Relaxed structures: Mg4Pt5Cu

Films of Mg4Pt5Cu were cut with (110) or (101) faces. Each has the bulk's composition, and bare surfaces. Indices refer to the conventional cell of the ordered crystal (P4/mmm). On the tetragonal axes of the simpler crystal in which Mg and Cu aren't told apart, (110) is of the type {110} and (101) is of the type {501}. The in-plane lattice was held at the bulk's, and all atoms relaxed.

The (110) surface of Mg4Pt5Cu (P4/mmm), 8.3 Å film, relaxed in r2SCAN:
40
Lattice="17.2434 0 0 0 4.1734 0 0 0 19.2137" pbc="T T F"
Mg 1.757 2.087 6.279
Mg 5.338 2.087 6.275
Mg 11.905 2.087 6.275
Mg 15.487 2.087 6.279
Cu 8.622 2.087 6.501
Pt 0 0 6.624
Pt 3.529 0 6.603
Pt 13.714 0 6.603
Pt 7.124 0 6.677
Pt 10.119 0 6.677
Pt 0 2.087 8.542
Pt 3.509 2.087 8.523
Pt 6.949 2.087 8.544
Pt 10.294 2.087 8.544
Pt 13.734 2.087 8.523
Mg 1.766 0 8.58
Mg 5.256 0 8.567
Mg 11.987 0 8.567
Mg 15.477 0 8.58
Cu 8.622 0 8.726
Cu 8.622 2.087 10.488
Mg 1.766 2.087 10.634
Mg 5.256 2.087 10.646
Mg 11.987 2.087 10.646
Mg 15.477 2.087 10.634
Pt 0 0 10.672
Pt 3.509 0 10.691
Pt 6.949 0 10.67
Pt 10.294 0 10.67
Pt 13.734 0 10.691
Pt 7.124 2.087 12.536
Pt 10.119 2.087 12.536
Pt 0 2.087 12.589
Pt 3.529 2.087 12.61
Pt 13.714 2.087 12.61
Cu 8.622 0 12.712
Mg 1.757 0 12.935
Mg 5.338 0 12.939
Mg 11.905 0 12.939
Mg 15.487 0 12.935

The (110) surface of Mg4Pt5Cu (P4/mmm), 8.3 Å film, relaxed in PBEsol:
40
Lattice="17.3471 0 0 0 4.1425 0 0 0 19.2137" pbc="T T F"
Mg 1.768 2.071 6.287
Mg 5.38 2.071 6.283
Mg 11.967 2.071 6.283
Mg 15.579 2.071 6.287
Cu 8.674 2.071 6.526
Pt 3.552 0 6.632
Pt 13.795 0 6.632
Pt 0 0 6.653
Pt 7.183 0 6.7
Pt 10.164 0 6.7
Pt 0 2.071 8.549
Pt 3.536 2.071 8.53
Pt 13.811 2.071 8.53
Mg 1.779 0 8.59
Mg 5.296 0 8.574
Mg 12.051 0 8.574
Mg 15.568 0 8.59
Pt 7.005 2.071 8.551
Pt 10.342 2.071 8.551
Cu 8.674 0 8.736
Cu 8.674 2.071 10.478
Mg 1.779 2.071 10.624
Mg 5.296 2.071 10.639
Mg 12.051 2.071 10.639
Mg 15.568 2.071 10.624
Pt 0 0 10.665
Pt 3.536 0 10.684
Pt 7.005 0 10.662
Pt 10.342 0 10.662
Pt 13.811 0 10.684
Pt 7.183 2.071 12.514
Pt 10.164 2.071 12.514
Pt 0 2.071 12.561
Pt 3.552 2.071 12.582
Pt 13.795 2.071 12.582
Cu 8.674 0 12.687
Mg 1.768 0 12.926
Mg 5.38 0 12.931
Mg 11.967 0 12.931
Mg 15.579 0 12.926

The (101) surface of Mg4Pt5Cu (P4/mmm), 11.6 Å film, relaxed in r2SCAN:
40
Lattice="17.4941 0 0 0 2.951 0 0 0 24.0304" pbc="T T F"
Mg 1.862 0 6.572
Pt 10.019 1.476 6.649
Mg 5.327 0 7.243
Pt 13.792 1.476 7.186
Cu 8.208 0 7.661
Pt 0.062 1.476 7.773
Mg 11.738 0 8.004
Pt 3.347 1.476 8.215
Mg 15.458 0 8.613
Pt 6.603 1.476 8.994
Pt 9.715 1.476 9.335
Mg 1.411 0 9.515
Pt 13.35 1.476 9.854
Mg 4.64 0 10.133
Cu 7.969 0 10.634
Pt 16.824 1.476 10.558
Mg 11.316 0 10.936
Pt 2.727 1.476 11.346
Mg 14.833 0 11.604
Pt 6.135 1.476 11.841
Pt 9.419 1.476 12.19
Mg 0.721 0 12.426
Pt 12.827 1.476 12.684
Mg 4.238 0 13.095
Cu 7.586 0 13.396
Pt 16.224 1.476 13.473
Mg 10.914 0 13.898
Pt 2.204 1.476 14.176
Mg 14.144 0 14.516
Pt 5.839 1.476 14.695
Pt 8.951 1.476 15.037
Mg 0.096 0 15.418
Pt 12.208 1.476 15.816
Mg 3.816 0 16.026
Pt 15.492 1.476 16.257
Cu 7.347 0 16.369
Mg 10.227 0 16.788
Pt 1.762 1.476 16.845
Pt 5.535 1.476 17.382
Mg 13.692 0 17.459

The (101) surface of Mg4Pt5Cu (P4/mmm), 11.6 Å film, relaxed in PBEsol:
40
Lattice="17.5926 0 0 0 2.9292 0 0 0 24.0304" pbc="T T F"
Mg 1.863 0 6.592
Pt 10.022 1.465 6.677
Pt 13.844 1.465 7.205
Mg 5.348 0 7.265
Cu 8.213 0 7.684
Pt 0.06 1.465 7.814
Mg 11.774 0 8.006
Pt 3.354 1.465 8.246
Mg 15.538 0 8.616
Pt 6.627 1.465 9.035
Pt 9.728 1.465 9.343
Mg 1.428 0 9.546
Pt 13.413 1.465 9.853
Mg 4.65 0 10.153
Pt 16.924 1.465 10.567
Cu 8.004 0 10.651
Mg 11.364 0 10.921
Pt 2.745 1.465 11.378
Mg 14.92 0 11.593
Pt 6.175 1.465 11.847
Pt 9.467 1.465 12.183
Mg 0.722 0 12.437
Pt 12.897 1.465 12.652
Mg 4.278 0 13.11
Cu 7.638 0 13.379
Pt 16.311 1.465 13.464
Mg 10.992 0 13.877
Pt 2.229 1.465 14.177
Mg 14.214 0 14.485
Pt 5.914 1.465 14.688
Pt 9.015 1.465 14.995
Mg 0.104 0 15.414
Pt 12.288 1.465 15.784
Mg 3.868 0 16.025
Pt 15.582 1.465 16.216
Cu 7.429 0 16.347
Mg 10.294 0 16.766
Pt 1.798 1.465 16.825
Mg 13.779 0 17.438
Pt 5.62 1.465 17.353
